Crystal record: InGa3S4 (R3m)

The starting structure is that of GaS (R-3m), with 1/4 of the Ga replaced by In in one ordered arrangement.

How was it computed?
r2SCAN+D3(BJ): meta-GGA DFT (VASP), gave the structure
HSE06+D3(BJ): hybrid DFT (VASP), at the r2SCAN+D3(BJ) geometry
rev-vdW-DF2: plane-wave DFT (VASP), relaxed for itself

Computing times, on virtual CPUs of a shared AMD EPYC server
Method | k-points | One run
r2SCAN+D3(BJ) (VASP) | 8×8×8 | 3.6 min on 4 CPUs
rev-vdW-DF2 (VASP) | 8×8×8 | 2.6 min on 4 CPUs
r2SCAN+D4 (VASP) | 8×8×8 | 9.2 min on 2 CPUs
MS0 (VASP) | 8×8×8 | 8.4 min on 2 CPUs
HSE06+D3(BJ) (VASP) | 4×4×4 | 19 min on 16 CPUs
One run is the wall time to compute the 8-atom cell from scratch, at fixed geometry with those k-points, plus any analysis of its bands, orbitals and charges, which differs between methods. Semilocal runs correct the energies, forces and stresses of HSE06+D3(BJ) (VASP) for a coarse k-mesh, and a single run's time leaves them out.

The formation energy's elemental references include the S8 molecule. The HSE06+D3(BJ) k-mesh is coarse, which can put its gap about 0.05 eV off.

Where are the atoms?
The crystal is trigonal (R3m). Its primitive cell in extended XYZ format, in Å:
8
Lattice="-3.6507 0 0 1.8253 -3.1616 0 1.8253 1.0539 15.7047" pbc="T T T"
S 0 0 5.627
S -1.825 -1.054 2.517
S 1.825 -1.054 13.272
S 0 -2.108 10.126
Ga -1.825 -1.054 6.657
Ga 0 -2.108 14.312
Ga 1.825 -1.054 9.087
In 0 0 1.22

What does the calculation predict?
Band gap (eV): r2SCAN+D3(BJ) gives 1.68, HSE06+D3(BJ) gives 2.19, rev-vdW-DF2 gives 1.03
Formation energy (eV/atom): r2SCAN+D3(BJ) gives −0.775, rev-vdW-DF2 gives −0.679
Volume per atom (Å³): r2SCAN+D3(BJ) gives 22.66, rev-vdW-DF2 gives 22.99
Harmonic-mean electron mass (m_e): r2SCAN+D3(BJ) gives 0.213, HSE06+D3(BJ) gives 0.213, rev-vdW-DF2 gives 0.166

In r2SCAN+D3(BJ) the gap is direct; the valence edge is mainly S p; the conduction edge is mainly Ga s and S s. The hybrid RS-DDH in the program VASP has no result, as it needs a permittivity, and no sound one was reached.

What is known of its stability?
At 0 K, the machine-learned potential PET-OMAD-S+D3(BJ) finds no imaginary vibration in a supercell of 32 atoms.